Relaxed structures: PdSn

Films of PdSn with (10-10) faces were cut to different thicknesses. Each has the bulk's composition, and bare surfaces. The in-plane lattice was held at the bulk's, and all atoms relaxed.

PdSn (P63/mmc), relaxed in r2SCAN+rVV10:
{"group": "P6_3/mmc", "cell": {"a": 4.074, "c": 5.523}, "sites": [["Pd", "2a", 0, 0, 0], ["Sn", "2c", "1/3", "2/3", 0.25]]}

The (10-10) surface of PdSn (P63/mmc), 3.5 Å film, relaxed in r2SCAN:
4
Lattice="4.0926 0 0 0 5.5458 0 0 0 15.3524" pbc="T T F"
Sn 0 1.386 6.809
Pd 2.046 0 7.676
Pd 2.046 2.773 7.676
Sn 0 4.159 8.543

The (10-10) surface of PdSn (P63/mmc), 3.5 Å film, relaxed in PBEsol:
4
Lattice="4.0745 0 0 0 5.4909 0 0 0 15.3524" pbc="T T F"
Sn 0 1.373 6.801
Pd 2.037 0 7.676
Pd 2.037 2.745 7.676
Sn 0 4.118 8.552

The (10-10) surface of PdSn (P63/mmc), 3.5 Å film, relaxed in r2SCAN+rVV10:
4
Lattice="4.074 0 0 0 5.5234 0 0 0 15.3524" pbc="T T F"
Sn 0 1.381 6.795
Pd 2.037 0 7.676
Pd 2.037 2.762 7.676
Sn 0 4.143 8.557

The (10-10) surface of PdSn (P63/mmc), 7.1 Å film, relaxed in r2SCAN:
8
Lattice="4.0926 0 0 0 5.5458 0 0 0 18.8811" pbc="T T F"
Sn 0 1.386 6.704
Pd 2.046 0.027 7.8
Pd 2.046 2.746 7.8
Sn 0 4.159 8.737
Sn 2.046 1.386 10.144
Pd 0 2.8 11.081
Pd 0 5.519 11.081
Sn 2.046 4.159 12.177

The (10-10) surface of PdSn (P63/mmc), 7.1 Å film, relaxed in PBEsol:
8
Lattice="4.0745 0 0 0 5.4909 0 0 0 18.8811" pbc="T T F"
Sn 0 1.373 6.725
Pd 2.037 0.018 7.788
Pd 2.037 2.728 7.788
Sn 0 4.118 8.764
Sn 2.037 1.373 10.117
Pd 0 2.763 11.093
Pd 0 5.473 11.093
Sn 2.037 4.118 12.157

The (10-10) surface of PdSn (P63/mmc), 7.1 Å film, relaxed in r2SCAN+rVV10:
8
Lattice="4.074 0 0 0 5.5234 0 0 0 18.8811" pbc="T T F"
Sn 0 1.381 6.703
Pd 2.037 0.024 7.798
Pd 2.037 2.737 7.798
Sn 0 4.143 8.749
Sn 2.037 1.381 10.132
Pd 0 2.786 11.083
Pd 0 5.499 11.083
Sn 2.037 4.143 12.179

The (10-10) surface of PdSn (P63/mmc), 10.6 Å film, relaxed in r2SCAN:
12
Lattice="4.0926 0 0 0 5.5458 0 0 0 22.4097" pbc="T T F"
Sn 0 1.386 6.636
Pd 2.046 2.774 7.703
Pd 2.046 5.544 7.703
Sn 0 4.159 8.825
Sn 2.046 1.386 10.006
Pd 0 0 11.205
Pd 0 2.773 11.205
Sn 2.046 4.159 12.404
Sn 0 1.386 13.585
Pd 2.046 0.002 14.706
Pd 2.046 2.771 14.706
Sn 0 4.159 15.773

The (10-10) surface of PdSn (P63/mmc), 10.6 Å film, relaxed in PBEsol:
12
Lattice="4.0745 0 0 0 5.4909 0 0 0 22.4097" pbc="T T F"
Sn 0 1.373 6.668
Pd 2.037 2.752 7.709
Pd 2.037 5.484 7.709
Sn 0 4.118 8.842
Sn 2.037 1.373 10.011
Pd 0 0 11.205
Pd 0 2.745 11.205
Sn 2.037 4.118 12.399
Sn 0 1.373 13.568
Pd 2.037 0.006 14.701
Pd 2.037 2.739 14.701
Sn 0 4.118 15.742

The (10-10) surface of PdSn (P63/mmc), 10.6 Å film, relaxed in r2SCAN+rVV10:
12
Lattice="4.074 0 0 0 5.5234 0 0 0 22.4097" pbc="T T F"
Sn 0 1.381 6.637
Pd 2.037 2.765 7.709
Pd 2.037 5.52 7.709
Sn 0 4.143 8.837
Sn 2.037 1.381 10.006
Pd 0 0 11.205
Pd 0 2.762 11.205
Sn 2.037 4.143 12.404
Sn 0 1.381 13.573
Pd 2.037 0.003 14.7
Pd 2.037 2.758 14.7
Sn 0 4.143 15.773

The (10-10) surface of PdSn (P63/mmc), 14.1 Å film, relaxed in r2SCAN:
16
Lattice="4.0926 0 0 0 5.5458 0 0 0 25.9384" pbc="T T F"
Sn 0 1.386 6.723
Pd 2.046 0.004 7.752
Pd 2.046 2.769 7.752
Sn 0 4.159 8.814
Sn 2.046 1.386 10.074
Pd 0 2.783 11.2
Pd 0 5.536 11.2
Sn 2.046 4.159 12.386
Sn 0 1.386 13.552
Pd 2.046 0.01 14.739
Pd 2.046 2.763 14.739
Sn 0 4.159 15.864
Sn 2.046 1.386 17.124
Pd 0 2.777 18.187
Pd 0 5.542 18.187
Sn 2.046 4.159 19.215

The (10-10) surface of PdSn (P63/mmc), 14.1 Å film, relaxed in PBEsol:
16
Lattice="4.0745 0 0 0 5.4909 0 0 0 25.9384" pbc="T T F"
Sn 0 1.373 6.756
Pd 2.037 2.749 7.755
Pd 2.037 5.488 7.755
Sn 0 4.118 8.837
Sn 2.037 1.373 10.074
Pd 0 2.755 11.206
Pd 0 5.482 11.206
Sn 2.037 4.118 12.393
Sn 0 1.373 13.546
Pd 2.037 0.009 14.732
Pd 2.037 2.736 14.732
Sn 0 4.118 15.864
Sn 2.037 1.373 17.102
Pd 0 0.003 18.184
Pd 0 2.742 18.184
Sn 2.037 4.118 19.182

The (10-10) surface of PdSn (P63/mmc), 14.1 Å film, relaxed in r2SCAN+rVV10:
16
Lattice="4.074 0 0 0 5.5234 0 0 0 25.9384" pbc="T T F"
Sn 0 1.381 6.732
Pd 2.037 0.002 7.767
Pd 2.037 2.76 7.767
Sn 0 4.143 8.834
Sn 2.037 1.381 10.081
Pd 0 2.771 11.208
Pd 0 5.514 11.208
Sn 2.037 4.143 12.389
Sn 0 1.381 13.549
Pd 2.037 0.009 14.731
Pd 2.037 2.752 14.731
Sn 0 4.143 15.857
Sn 2.037 1.381 17.104
Pd 0 2.764 18.172
Pd 0 5.521 18.172
Sn 2.037 4.143 19.206
